Relaxed structures: WRu2Ni

In WRu2Ni, every Ru atom was replaced by Fe, Mo, Rh or Pt. Each began in the structure of WRu2Ni, and the atoms and the lattice relaxed within its symmetry.

WRu2Ni (I4/mmm), relaxed in AM05 (VASP):
{"group": "I4/mmm", "cell": {"a": 3.816, "c": 7.193}, "sites": [["Ni", "2b", 0, 0, 0.5], ["Ru", "4d", 0, 0.5, 0.25], ["W", "2a", 0, 0, 0]]}

WRu2Ni (I4/mmm), relaxed in OFR2 (VASP):
{"group": "I4/mmm", "cell": {"a": 3.842, "c": 7.222}, "sites": [["Ni", "2b", 0, 0, 0.5], ["Ru", "4d", 0, 0.5, 0.25], ["W", "2a", 0, 0, 0]]}

WRu2Ni (I4/mmm), relaxed in HISS (our DFT code) (doubtful: it relaxed to a cell whose proportions differ from the given one's by over 8%):
{"group": "I4/mmm", "cell": {"a": 3.936, "c": 6.776}, "sites": [["Ni", "2b", 0, 0, 0.5], ["Ru", "4d", 0, 0.5, 0.25], ["W", "2a", 0, 0, 0]]}

WFe2Ni (I4/mmm), spin-polarized, relaxed in PBEsol (our DFT code):
{"group": "I4/mmm", "cell": {"a": 3.603, "c": 7.169}, "sites": [["Fe", "4d", 0, 0.5, 0.25], ["Ni", "2b", 0, 0, 0.5], ["W", "2a", 0, 0, 0]]}

WFe2Ni (I4/mmm), spin-polarized, relaxed in AM05 (VASP):
{"group": "I4/mmm", "cell": {"a": 3.597, "c": 7.119}, "sites": [["Fe", "4d", 0, 0.5, 0.25], ["Ni", "2b", 0, 0, 0.5], ["W", "2a", 0, 0, 0]]}

WFe2Ni (I4/mmm), spin-polarized, relaxed in OFR2 (VASP):
{"group": "I4/mmm", "cell": {"a": 3.601, "c": 7.245}, "sites": [["Fe", "4d", 0, 0.5, 0.25], ["Ni", "2b", 0, 0, 0.5], ["W", "2a", 0, 0, 0]]}

WMo2Ni (I4/mmm), relaxed in PBEsol (our DFT code):
{"group": "I4/mmm", "cell": {"a": 3.98, "c": 7.212}, "sites": [["Mo", "4d", 0, 0.5, 0.25], ["Ni", "2b", 0, 0, 0.5], ["W", "2a", 0, 0, 0]]}

WMo2Ni (I4/mmm), relaxed in AM05 (VASP):
{"group": "I4/mmm", "cell": {"a": 3.983, "c": 7.147}, "sites": [["Mo", "4d", 0, 0.5, 0.25], ["Ni", "2b", 0, 0, 0.5], ["W", "2a", 0, 0, 0]]}

WMo2Ni (I4/mmm), relaxed in OFR2 (VASP):
{"group": "I4/mmm", "cell": {"a": 4.007, "c": 7.164}, "sites": [["Mo", "4d", 0, 0.5, 0.25], ["Ni", "2b", 0, 0, 0.5], ["W", "2a", 0, 0, 0]]}

WMo2Ni (I4/mmm), relaxed in HSE06 (our DFT code):
{"group": "I4/mmm", "cell": {"a": 4.103, "c": 6.844}, "sites": [["Mo", "4d", 0, 0.5, 0.25], ["Ni", "2b", 0, 0, 0.5], ["W", "2a", 0, 0, 0]]}

WRh2Ni (I4/mmm), relaxed in AM05 (VASP):
{"group": "I4/mmm", "cell": {"a": 3.782, "c": 7.306}, "sites": [["Ni", "2b", 0, 0, 0.5], ["Rh", "4d", 0, 0.5, 0.25], ["W", "2a", 0, 0, 0]]}

WRh2Ni (I4/mmm), relaxed in OFR2 (VASP):
{"group": "I4/mmm", "cell": {"a": 3.802, "c": 7.343}, "sites": [["Ni", "2b", 0, 0, 0.5], ["Rh", "4d", 0, 0.5, 0.25], ["W", "2a", 0, 0, 0]]}

WRh2Ni (I4/mmm), relaxed in HSE06 (our DFT code):
{"group": "I4/mmm", "cell": {"a": 3.807, "c": 7.293}, "sites": [["Ni", "2b", 0, 0, 0.5], ["Rh", "4d", 0, 0.5, 0.25], ["W", "2a", 0, 0, 0]]}

WPt2Ni (I4/mmm), relaxed in AM05 (VASP):
{"group": "I4/mmm", "cell": {"a": 3.776, "c": 7.705}, "sites": [["Ni", "2b", 0, 0, 0.5], ["Pt", "4d", 0, 0.5, 0.25], ["W", "2a", 0, 0, 0]]}

WPt2Ni (I4/mmm), relaxed in OFR2 (VASP):
{"group": "I4/mmm", "cell": {"a": 3.794, "c": 7.749}, "sites": [["Ni", "2b", 0, 0, 0.5], ["Pt", "4d", 0, 0.5, 0.25], ["W", "2a", 0, 0, 0]]}

WPt2Ni (I4/mmm), relaxed in HISS (our DFT code):
{"group": "I4/mmm", "cell": {"a": 3.784, "c": 7.678}, "sites": [["Ni", "2b", 0, 0, 0.5], ["Pt", "4d", 0, 0.5, 0.25], ["W", "2a", 0, 0, 0]]}

WPt2Ni (I4/mmm), relaxed in HSE06 (our DFT code):
{"group": "I4/mmm", "cell": {"a": 3.798, "c": 7.712}, "sites": [["Ni", "2b", 0, 0, 0.5], ["Pt", "4d", 0, 0.5, 0.25], ["W", "2a", 0, 0, 0]]}

WPt2Ni (I4/mmm), held on the lattice of WRu2Ni, spin-polarized, relaxed in r2SCAN (our DFT code):
{"group": "I4/mmm", "cell": {"a": 3.862, "c": 7.195}, "sites": [["Ni", "2b", 0, 0, 0.5], ["Pt", "4d", 0, 0.5, 0.25], ["W", "2a", 0, 0, 0]]}

WPt2Ni (I4/mmm), held on the lattice of WRu2Ni, spin-polarized, relaxed in PBEsol (our DFT code):
{"group": "I4/mmm", "cell": {"a": 3.828, "c": 7.234}, "sites": [["Ni", "2b", 0, 0, 0.5], ["Pt", "4d", 0, 0.5, 0.25], ["W", "2a", 0, 0, 0]]}

WPt2Ni (I4/mmm), held on the lattice of WRu2Ni, spin-polarized, relaxed in AM05 (VASP):
{"group": "I4/mmm", "cell": {"a": 3.815, "c": 7.192}, "sites": [["Ni", "2b", 0, 0, 0.5], ["Pt", "4d", 0, 0.5, 0.25], ["W", "2a", 0, 0, 0]]}

WPt2Ni (I4/mmm), held on the lattice of WRu2Ni, spin-polarized, relaxed in OFR2 (VASP):
{"group": "I4/mmm", "cell": {"a": 3.842, "c": 7.221}, "sites": [["Ni", "2b", 0, 0, 0.5], ["Pt", "4d", 0, 0.5, 0.25], ["W", "2a", 0, 0, 0]]}

WPt2Ni (I4/mmm), held on the lattice of WRu2Ni, spin-polarized, relaxed in HSE06 (our DFT code):
{"group": "I4/mmm", "cell": {"a": 3.885, "c": 7.019}, "sites": [["Ni", "2b", 0, 0, 0.5], ["Pt", "4d", 0, 0.5, 0.25], ["W", "2a", 0, 0, 0]]}
